Computed properties of W2Ta2C3 (C2/m)

This crystal was built from Cr2Ta2C3 (C2/m) by replacing Cr by W.

Structure relaxed by r2SCAN in our DFT code. Relaxed separately: the hybrid HSE06 (our DFT code), PBEsol (our DFT code) and the machine-learned potential PET-OMat-S.

Computing times, on virtual CPUs of a shared AMD EPYC server
Method | k-points | One run
r2SCAN (our DFT code) | 14×14×8 | 2.3 min on 1 CPU
PBEsol (our DFT code) | 14×14×8 | 78 s on 1 CPU
r2SCAN-L (VASP) | 14×14×8 | not given
r2SCAN (our DFT code, second run) | 14×14×8 | 98 s on 1 CPU
HSE06 (our DFT code) | 11×11×7 | 58 s on 8 CPUs
PET-OMat-S | n/a | under 1 s on 1 CPU
One run is the wall time to compute the 7-atom cell from scratch, at fixed geometry with those k-points, plus any analysis of its bands, orbitals and charges, which differs between methods.

The formation energy's elemental references include diamond-cubic C. HSE06 tends to make a metal's bands too wide and its moments too large, so a GGA is often nearer to measurement. The density of states is a broadened average over interpolated bands, and can be 20% or more from the value at the Fermi level itself.

{"space_group": "C2/m (No. 12)", "abc_angstrom": [10.31, 3.074, 5.264], "angles": [90, 100.11, 90], "sites": [["C", "2a", 0, 0, 0], ["C", "4i", 0.7422, 0, 0.2497], ["W", "4i", 0.1226, 0, 0.3638], ["Ta", "4i", 0.3764, 0, 0.1409]]}

At 0 K, r2SCAN finds no imaginary vibration at the zone centre.

Property | Method and value
Formation energy (eV/atom) | r2SCAN gives −0.376, HSE06 gives −0.377, PBEsol gives −0.376, PET-OMat-S gives −0.331
Volume per atom (Å³) | r2SCAN gives 11.73, HSE06 gives 11.63, PBEsol gives 11.59, PET-OMat-S gives 11.96
Bulk modulus (GPa) | HSE06 gives 330, PBEsol gives 315, PET-OMat-S gives 282
Density of states at E_F (states/eV per atom) | r2SCAN gives 0.30, HSE06 gives 0.24, PBEsol gives 0.33
Shear modulus (GPa) | HSE06 gives 179, PBEsol gives 173, PET-OMat-S gives 150
Debye temperature from elasticity (K) | HSE06 gives 494, PBEsol gives 486, PET-OMat-S gives 455
Highest phonon at Γ (cm⁻¹) | r2SCAN gives 726, HSE06 gives 747, PBEsol gives 733, PET-OMat-S gives 714

It has no band gap in r2SCAN, and the states at the Fermi level are mainly W d and Ta d. It has none in HSE06 either.